Relaxed structures: Cd4SeTe3

In Cd4SeTe3, every Cd atom was replaced by Mg or Hg. Each began in the structure of Cd4SeTe3, and the atoms and the lattice relaxed within its symmetry.

Cd4SeTe3 (Pm), relaxed in PBEsol+D3 (SIESTA):
{"group": "Pm", "cell": {"a": 7.306, "b": 4.497, "c": 7.753, "beta": 90.11}, "sites": [["Cd", "1a", 0.5107, 0, 0.1522], ["Cd", "1a", 0.9779, 0, 0.833], ["Cd", "1b", 0.0069, 0.5, 0.3352], ["Cd", "1b", 0.5072, 0.5, 0.6793], ["Se", "1a", 0.619, 0, 0.8287], ["Te", "1a", 0.1285, 0, 0.1619], ["Te", "1b", 0.1242, 0.5, 0.6744], ["Te", "1b", 0.6256, 0.5, 0.3353]]}

Mg4SeTe3 (Pm), relaxed in r2SCAN (our DFT code):
{"group": "Pm", "cell": {"a": 7.289, "b": 4.487, "c": 7.775, "beta": 90.03}, "sites": [["Mg", "1a", 0.5107, 0, 0.1499], ["Mg", "1a", 0.9761, 0, 0.8324], ["Mg", "1b", 0.0064, 0.5, 0.3344], ["Mg", "1b", 0.5106, 0.5, 0.683], ["Se", "1a", 0.6202, 0, 0.8309], ["Te", "1a", 0.1274, 0, 0.1601], ["Te", "1b", 0.1245, 0.5, 0.6733], ["Te", "1b", 0.624, 0.5, 0.336]]}

Mg4SeTe3 (Pm), relaxed in PBEsol+D3 (SIESTA):
{"group": "Pm", "cell": {"a": 7.171, "b": 4.477, "c": 7.739, "beta": 90.06}, "sites": [["Mg", "1a", 0.514, 0, 0.1495], ["Mg", "1a", 0.9766, 0, 0.8326], ["Mg", "1b", 0.0085, 0.5, 0.3352], ["Mg", "1b", 0.5121, 0.5, 0.6825], ["Se", "1a", 0.6173, 0, 0.829], ["Te", "1a", 0.1265, 0, 0.1606], ["Te", "1b", 0.1232, 0.5, 0.6747], ["Te", "1b", 0.6218, 0.5, 0.336]]}

Hg4SeTe3 (Pm), relaxed in r2SCAN (our DFT code):
{"group": "Pm", "cell": {"a": 7.514, "b": 4.578, "c": 7.914, "beta": 90.04}, "sites": [["Hg", "1a", 0.5068, 0, 0.1548], ["Hg", "1a", 0.9757, 0, 0.8334], ["Hg", "1b", 0.0093, 0.5, 0.3377], ["Hg", "1b", 0.5055, 0.5, 0.6735], ["Se", "1a", 0.6197, 0, 0.8303], ["Te", "1a", 0.1282, 0, 0.1618], ["Te", "1b", 0.1251, 0.5, 0.6753], ["Te", "1b", 0.6299, 0.5, 0.3333]]}

Hg4SeTe3 (Pm), relaxed in PBEsol (our DFT code):
{"group": "Pm", "cell": {"a": 7.437, "b": 4.537, "c": 7.841, "beta": 90.05}, "sites": [["Hg", "1a", 0.5074, 0, 0.1546], ["Hg", "1a", 0.9769, 0, 0.8333], ["Hg", "1b", 0.0083, 0.5, 0.337], ["Hg", "1b", 0.5054, 0.5, 0.6744], ["Se", "1a", 0.6198, 0, 0.8302], ["Te", "1a", 0.1284, 0, 0.1619], ["Te", "1b", 0.1248, 0.5, 0.6749], ["Te", "1b", 0.6291, 0.5, 0.3337]]}

Hg4SeTe3 (Pm), relaxed in PBEsol+D3 (SIESTA):
{"group": "Pm", "cell": {"a": 7.306, "b": 4.538, "c": 7.816, "beta": 90.04}, "sites": [["Hg", "1a", 0.5112, 0, 0.1534], ["Hg", "1a", 0.977, 0, 0.8338], ["Hg", "1b", 0.0116, 0.5, 0.3378], ["Hg", "1b", 0.5082, 0.5, 0.6749], ["Se", "1a", 0.6156, 0, 0.8282], ["Te", "1a", 0.1265, 0, 0.1625], ["Te", "1b", 0.1229, 0.5, 0.6766], ["Te", "1b", 0.627, 0.5, 0.3329]]}

Hg4SeTe3 (Pm), held on the lattice of Cd4SeTe3, relaxed in r2SCAN (our DFT code):
{"group": "Pm", "cell": {"a": 7.464, "b": 4.564, "c": 7.889, "beta": 90.03}, "sites": [["Hg", "1a", 0.507, 0, 0.1546], ["Hg", "1a", 0.9755, 0, 0.8334], ["Hg", "1b", 0.0101, 0.5, 0.3383], ["Hg", "1b", 0.5061, 0.5, 0.673], ["Se", "1a", 0.6188, 0, 0.8299], ["Te", "1a", 0.1277, 0, 0.1619], ["Te", "1b", 0.1249, 0.5, 0.6759], ["Te", "1b", 0.6298, 0.5, 0.3329]]}

Hg4SeTe3 (Pm), held on the lattice of Cd4SeTe3, relaxed in PBEsol (our DFT code):
{"group": "Pm", "cell": {"a": 7.39, "b": 4.52, "c": 7.806, "beta": 90.04}, "sites": [["Hg", "1a", 0.5075, 0, 0.1545], ["Hg", "1a", 0.9763, 0, 0.8333], ["Hg", "1b", 0.0092, 0.5, 0.3377], ["Hg", "1b", 0.5059, 0.5, 0.6739], ["Se", "1a", 0.6189, 0, 0.8297], ["Te", "1a", 0.128, 0, 0.1619], ["Te", "1b", 0.1249, 0.5, 0.6757], ["Te", "1b", 0.6293, 0.5, 0.3333]]}

Hg4SeTe3 (Pm), held on the lattice of Cd4SeTe3, relaxed in PBEsol+D3 (SIESTA):
{"group": "Pm", "cell": {"a": 7.305, "b": 4.496, "c": 7.753, "beta": 90.11}, "sites": [["Hg", "1a", 0.5101, 0, 0.153], ["Hg", "1a", 0.9743, 0, 0.8341], ["Hg", "1b", 0.0123, 0.5, 0.3391], ["Hg", "1b", 0.5073, 0.5, 0.6732], ["Se", "1a", 0.6154, 0, 0.8275], ["Te", "1a", 0.1276, 0, 0.1624], ["Te", "1b", 0.1238, 0.5, 0.6783], ["Te", "1b", 0.6291, 0.5, 0.3324]]}
